Relaxed structures: MnHfAs2O8

In MnHfAs2O8, one O atom in 24 (2-fold site) was replaced by F, S or Cl. All runs used one cell of 36 atoms, in which the atoms and the lattice relaxed.

MnHfAs2O8 (I-4m2), spin-polarized, not the ground state, relaxed in HSE06:
{"group": "I-4m2", "cell": {"a": 6.774, "c": 6.122}, "sites": [["As", "2b", 0, 0, 0.5], ["As", "2d", 0, 0.5, 0.75], ["Hf", "2c", 0, 0.5, 0.25], ["Mn", "2a", 0, 0, 0], ["O", "8i", 0, 0.1916, 0.3266], ["O", "8i", 0, 0.3183, 0.9381]]}

MnHfAs2O8 (I-4m2), spin-polarized, not the ground state, relaxed in PBEsol:
{"group": "I-4m2", "cell": {"a": 6.742, "c": 6.133}, "sites": [["As", "2b", 0, 0, 0.5], ["As", "2d", 0, 0.5, 0.75], ["Hf", "2c", 0, 0.5, 0.25], ["Mn", "2a", 0, 0, 0], ["O", "8i", 0, 0.1919, 0.3225], ["O", "8i", 0, 0.3156, 0.9411]]}

MnHfAs2O8 (I-4m2), spin-polarized, not the ground state, relaxed in r2SCAN+rVV10:
{"group": "I-4m2", "cell": {"a": 6.725, "c": 6.13}, "sites": [["As", "2b", 0, 0, 0.5], ["As", "2c", 0, 0.5, 0.25], ["Hf", "2d", 0, 0.5, 0.75], ["Mn", "2a", 0, 0, 0], ["O", "8i", 0, 0.1923, 0.6747], ["O", "8i", 0, 0.316, 0.0616]]}

F substituting for O (2-fold site) in MnHfAs2O8 (I-4m2), 1 in 24, spin-polarized, not the ground state, relaxed in HSE06:
36
Lattice="-6.7681 0 0 0 -6.8217 -0.0985 3.3841 -3.274 9.2191" pbc="T T T"
O 0 -2.242 0.314
O 0 -4.692 0.385
O -3.384 -4.727 0.995
O -3.384 -2.122 1.011
Hf -3.384 -6.829 1.406
As 0 -3.432 1.516
O -5.442 -7.053 1.791
O -1.326 -7.053 1.791
O -5.544 -3.379 2.685
O -1.224 -3.379 2.685
As 0 -6.81 2.823
Mn -3.384 -3.367 3.04
O -3.384 -5.56 3.342
O -3.384 -8.02 3.391
O 0 -7.987 4.048
F 0 -5.223 4.355
As -3.384 -6.768 4.525
Hf 0 -3.191 4.649
O -4.681 -3.287 5.084
O -2.087 -3.287 5.084
O -4.612 -6.717 5.689
O -2.156 -6.717 5.689
Mn 0 -6.673 6.114
As -3.384 -3.291 6.146
O 0 -8.825 6.427
O 0 -4.476 6.564
O -3.384 -8.824 7.132
O -3.384 -4.613 7.183
Hf -3.384 -6.719 7.63
As 0 -3.235 7.683
O -1.295 -6.708 8.092
O 1.295 -6.708 8.092
O -1.232 -3.229 8.823
O 1.232 -3.229 8.823
As 0 -6.694 9.166
Mn -3.384 -3.342 9.171

F substituting for O (2-fold site) in MnHfAs2O8 (I-4m2), 1 in 24, spin-polarized, not the ground state, relaxed in PBEsol:
36
Lattice="-6.6305 0 0 0 -6.69 -0.1826 3.3152 -3.0978 9.3234" pbc="T T T"
Mn 0 -0.154 0.104
O 0 -4.657 0.342
O 0 -2.209 0.258
O -3.315 -4.641 0.978
O -3.315 -2.091 0.978
Hf -3.315 -6.711 1.318
As 0 -3.388 1.527
O -5.335 -7.01 1.656
O -1.296 -7.01 1.656
As 0 -6.423 2.724
O -5.391 -3.285 2.716
O -1.239 -3.285 2.716
Mn -3.315 -3.262 3.041
O -3.315 -5.379 3.302
O -3.315 -1.179 3.516
O 0 -7.692 4.001
As -3.315 -6.604 4.496
F 0 -5.017 4.554
Hf 0 -2.979 4.687
O -4.59 -3.136 5.12
O -2.041 -3.136 5.12
O -4.547 -6.529 5.704
O -2.083 -6.529 5.704
Mn 0 -6.472 6.012
As -3.315 -3.15 6.227
O 0 -8.486 6.39
O 0 -4.296 6.673
O -3.315 -8.581 7.177
O -3.315 -4.477 7.264
Hf -3.315 -6.53 7.658
As 0 -3.034 7.773
O -1.278 -6.503 8.091
O 1.278 -6.503 8.091
O -1.248 -3.015 8.927
O 1.248 -3.015 8.927
As 0 -6.464 9.199

F substituting for O (2-fold site) in MnHfAs2O8 (I-4m2), 1 in 24, spin-polarized, not the ground state, relaxed in r2SCAN:
36
Lattice="-6.7465 0 0 0 -6.7903 -0.0976 3.3732 -3.2605 9.2425" pbc="T T T"
O 0 -2.223 0.312
O 0 -4.687 0.387
O -3.373 -4.706 1.008
O -3.373 -2.108 1.017
Hf -3.373 -6.798 1.409
As 0 -3.419 1.522
O -5.422 -7.035 1.792
O -1.325 -7.035 1.792
O -5.516 -3.363 2.698
O -1.23 -3.363 2.698
As 0 -6.764 2.829
Mn -3.373 -3.352 3.049
O -3.373 -5.526 3.347
O -3.373 -7.999 3.398
O 0 -7.937 4.068
F 0 -5.203 4.376
As -3.373 -6.74 4.536
Hf 0 -3.169 4.66
O -4.669 -3.277 5.09
O -2.078 -3.277 5.09
O -4.608 -6.683 5.705
O -2.138 -6.683 5.705
Mn 0 -6.638 6.125
As -3.373 -3.278 6.161
O 0 -8.773 6.44
O 0 -4.469 6.581
O -3.373 -8.78 7.156
O -3.373 -4.595 7.21
Hf -3.373 -6.69 7.648
As 0 -3.221 7.702
O -1.294 -6.682 8.106
O 1.294 -6.682 8.106
O -1.239 -3.211 8.845
O 1.239 -3.211 8.845
As 0 -6.664 9.188
Mn -3.373 -3.328 9.198

F substituting for O (2-fold site) in MnHfAs2O8 (I-4m2), 1 in 24, spin-polarized, not the ground state, relaxed in r2SCAN+rVV10:
36
Lattice="-6.7212 0 0 0 -6.7576 -0.0972 3.3606 -3.2452 9.2333" pbc="T T T"
O 0 -2.209 0.312
O 0 -4.674 0.389
O -3.361 -4.683 1.013
O -3.361 -2.093 1.016
Hf -3.361 -6.765 1.409
As 0 -3.403 1.521
O -5.399 -7.009 1.791
O -1.322 -7.009 1.791
O -5.492 -3.347 2.697
O -1.229 -3.347 2.697
As 0 -6.717 2.825
Mn -3.361 -3.336 3.046
O -3.361 -5.496 3.343
O -3.361 -7.968 3.396
O 0 -7.887 4.067
F 0 -5.182 4.372
As -3.361 -6.708 4.533
Hf 0 -3.147 4.652
O -4.654 -3.266 5.084
O -2.068 -3.266 5.084
O -4.595 -6.649 5.7
O -2.126 -6.649 5.7
Mn 0 -6.603 6.118
As -3.361 -3.265 6.154
O 0 -8.726 6.431
O 0 -4.454 6.573
O -3.361 -8.737 7.148
O -3.361 -4.577 7.205
Hf -3.361 -6.66 7.639
As 0 -3.205 7.693
O -1.292 -6.652 8.098
O 1.292 -6.652 8.098
O -1.24 -3.192 8.835
O 1.24 -3.192 8.835
As 0 -6.632 9.179
Mn -3.361 -3.315 9.191

S substituting for O (2-fold site) in MnHfAs2O8 (I-4m2), 1 in 24, spin-polarized, not the ground state, relaxed in HSE06:
36
Lattice="-6.7783 0 0 0 -7.0375 -0.068 3.3892 -3.4259 9.1903" pbc="T T T"
As -3.389 -3.507 0.033
O 0 -2.289 0.298
O 0 -4.765 0.363
O -3.389 -2.158 1.03
O -3.389 -4.833 1.069
Hf -3.389 -7.015 1.447
As 0 -3.498 1.488
O -5.474 -7.143 1.789
O -1.304 -7.143 1.789
O -5.538 -3.452 2.633
O -1.24 -3.452 2.633
As 0 -7.113 2.832
Mn -3.389 -3.479 3.067
O -3.389 -8.246 3.374
O -3.389 -5.787 3.422
O 0 -8.412 3.882
S 0 -5.679 4.297
As -3.389 -7.039 4.565
Hf 0 -3.237 4.601
O -4.681 -3.365 5.052
O -2.098 -3.365 5.052
O -4.597 -7.085 5.761
O -2.182 -7.085 5.761
As -3.389 -3.432 6.132
Mn 0 -7.036 6.279
O 0 -9.15 6.441
O 0 -4.603 6.535
O -3.389 -4.805 7.106
O -3.389 -9.205 7.187
Hf -3.389 -7.001 7.631
As 0 -3.365 7.654
O -1.284 -6.963 8.123
O 1.284 -6.963 8.123
O -1.223 -3.351 8.807
O 1.223 -3.351 8.807
Mn -3.389 -3.486 9.106

S substituting for O (2-fold site) in MnHfAs2O8 (I-4m2), 1 in 24, spin-polarized, not the ground state, relaxed in PBEsol:
36
Lattice="-6.7432 0 0 0 -6.9902 -0.0649 3.3716 -3.4072 9.2099" pbc="T T T"
As -3.372 -3.479 0.036
O 0 -4.753 0.347
O 0 -2.253 0.291
O -3.372 -4.804 1.097
O -3.372 -2.131 1.055
Hf -3.372 -6.963 1.45
As 0 -3.478 1.495
O -5.443 -7.084 1.768
O -1.3 -7.084 1.768
O -5.491 -3.447 2.663
O -1.252 -3.447 2.663
As 0 -7.038 2.841
Mn -3.372 -3.455 3.079
O -3.372 -8.215 3.359
O -3.372 -5.73 3.413
O 0 -8.354 3.893
S 0 -5.645 4.363
As -3.372 -6.999 4.573
Hf 0 -3.216 4.608
O -4.659 -3.344 5.043
O -2.085 -3.344 5.043
O -4.591 -7.052 5.791
O -2.152 -7.052 5.791
As -3.372 -3.414 6.152
Mn 0 -6.996 6.29
O 0 -9.07 6.436
O 0 -4.598 6.536
O -3.372 -4.792 7.145
O -3.372 -9.143 7.237
Hf -3.372 -6.96 7.648
As 0 -3.344 7.667
O -1.279 -6.92 8.114
O 1.279 -6.92 8.114
O -1.236 -3.33 8.836
O 1.236 -3.33 8.836
Mn -3.372 -3.463 9.135

S substituting for O (2-fold site) in MnHfAs2O8 (I-4m2), 1 in 24, spin-polarized, not the ground state, relaxed in r2SCAN:
36
Lattice="-6.7536 0 0 0 -6.9957 -0.0646 3.3768 -3.4104 9.2238" pbc="T T T"
As -3.377 -3.487 0.033
O 0 -2.264 0.296
O 0 -4.755 0.371
O -3.377 -2.135 1.032
O -3.377 -4.808 1.085
Hf -3.377 -6.975 1.452
As 0 -3.476 1.495
O -5.451 -7.108 1.791
O -1.303 -7.108 1.791
O -5.505 -3.425 2.644
O -1.248 -3.425 2.644
As 0 -7.066 2.841
Mn -3.377 -3.463 3.081
O -3.377 -8.215 3.385
O -3.377 -5.74 3.437
O 0 -8.358 3.906
S 0 -5.641 4.313
As -3.377 -7.003 4.583
Hf 0 -3.215 4.622
O -4.667 -3.347 5.07
O -2.087 -3.347 5.07
O -4.592 -7.054 5.785
O -2.162 -7.054 5.785
As -3.377 -3.416 6.159
Mn 0 -6.978 6.299
O 0 -9.09 6.465
O 0 -4.606 6.574
O -3.377 -4.792 7.137
O -3.377 -9.15 7.226
Hf -3.377 -6.967 7.66
As 0 -3.35 7.684
O -1.283 -6.933 8.147
O 1.283 -6.933 8.147
O -1.231 -3.33 8.84
O 1.231 -3.33 8.84
Mn -3.377 -3.464 9.145

S substituting for O (2-fold site) in MnHfAs2O8 (I-4m2), 1 in 24, spin-polarized, not the ground state, relaxed in r2SCAN+rVV10:
36
Lattice="-6.7249 0 0 0 -6.9592 -0.0618 3.3624 -3.3962 9.2213" pbc="T T T"
As -3.362 -3.471 0.034
O 0 -2.248 0.296
O 0 -4.741 0.378
O -3.362 -2.119 1.028
O -3.362 -4.787 1.089
Hf -3.362 -6.938 1.452
As 0 -3.458 1.497
O -5.425 -7.075 1.79
O -1.3 -7.075 1.79
O -5.476 -3.401 2.645
O -1.248 -3.401 2.645
As 0 -7.023 2.839
Mn -3.362 -3.448 3.084
O -3.362 -8.181 3.384
O -3.362 -5.705 3.44
O 0 -8.307 3.912
S 0 -5.605 4.311
As -3.362 -6.97 4.583
Hf 0 -3.192 4.623
O -4.65 -3.33 5.071
O -2.075 -3.33 5.071
O -4.578 -7.024 5.784
O -2.147 -7.024 5.784
As -3.362 -3.402 6.159
Mn 0 -6.936 6.297
O 0 -9.043 6.466
O 0 -4.599 6.577
O -3.362 -4.778 7.134
O -3.362 -9.102 7.231
Hf -3.362 -6.937 7.659
As 0 -3.339 7.681
O -1.28 -6.905 8.146
O 1.28 -6.905 8.146
O -1.231 -3.314 8.835
O 1.231 -3.314 8.835
Mn -3.362 -3.448 9.145

Cl substituting for O (2-fold site) in MnHfAs2O8 (I-4m2), 1 in 24, spin-polarized, not the ground state, relaxed in HSE06:
36
Lattice="-6.753 0.0005 -0.0002 0.0005 -6.9895 -0.0338 3.3769 -3.4488 9.2434" pbc="T T T"
As -3.382 -3.473 0.002
O -0.004 -2.302 0.32
O -0.005 -4.763 0.375
O -3.383 -2.139 1.027
O -3.382 -4.789 1.059
Hf -3.382 -6.984 1.517
As -0.005 -3.525 1.517
O -5.439 -7.066 1.947
O -1.327 -7.068 1.951
As -0.006 -7.938 2.562
O -5.511 -3.377 2.659
O -1.253 -3.375 2.656
Mn -3.382 -3.506 3.066
O -3.381 -5.723 3.434
O -3.383 -8.208 3.458
Cl -0.008 -5.6 4.053
O -0.004 -8.3 4.238
As -3.382 -6.955 4.594
Hf -0.003 -3.32 4.773
O -4.669 -3.398 5.115
O -2.089 -3.397 5.116
O -4.595 -6.946 5.785
O -2.169 -6.947 5.785
Mn -0.005 -6.952 6.161
As -3.38 -3.42 6.189
O -0.002 -9.134 6.588
O -0.002 -4.626 6.614
O -3.381 -9.1 7.22
O -3.381 -4.746 7.223
Hf -3.382 -6.919 7.67
As -0.003 -3.398 7.757
O -1.292 -6.941 8.153
O 1.284 -6.94 8.155
O -1.237 -3.387 8.897
O 1.229 -3.39 8.899
Mn -3.379 -10.316 9.137

Cl substituting for O (2-fold site) in MnHfAs2O8 (I-4m2), 1 in 24, spin-polarized, not the ground state, relaxed in r2SCAN:
36
Lattice="-6.725 0.0001 0.0009 0.0001 -6.9562 -0.0336 3.3613 -3.4326 9.2672" pbc="T T T"
As -3.368 -3.46 -0.001
O -0.004 -2.282 0.31
O -0.005 -4.753 0.38
O -3.369 -2.127 1.034
O -3.368 -4.774 1.066
Hf -3.369 -6.945 1.518
As -0.005 -3.505 1.522
O -5.415 -7.013 1.954
O -1.326 -7.011 1.961
As -0.008 -7.907 2.57
O -5.473 -3.353 2.669
O -1.264 -3.351 2.667
Mn -3.368 -3.488 3.076
O -3.37 -5.677 3.449
O -3.371 -8.181 3.46
Cl -0.007 -5.558 4.057
O -0.007 -8.236 4.272
As -3.369 -6.923 4.602
Hf -0.004 -3.294 4.793
O -4.653 -3.375 5.126
O -2.081 -3.373 5.126
O -4.588 -6.921 5.801
O -2.149 -6.921 5.799
Mn -0.006 -6.927 6.15
As -3.367 -3.403 6.211
O -0.003 -9.087 6.61
O -0.004 -4.627 6.628
O -3.368 -4.736 7.242
O -3.368 -9.056 7.256
Hf -3.369 -6.892 7.69
As -0.004 -3.396 7.778
O -1.291 -6.914 8.165
O 1.279 -6.913 8.166
O -1.245 -3.382 8.919
O 1.236 -3.383 8.922
Mn -3.367 -10.284 9.176
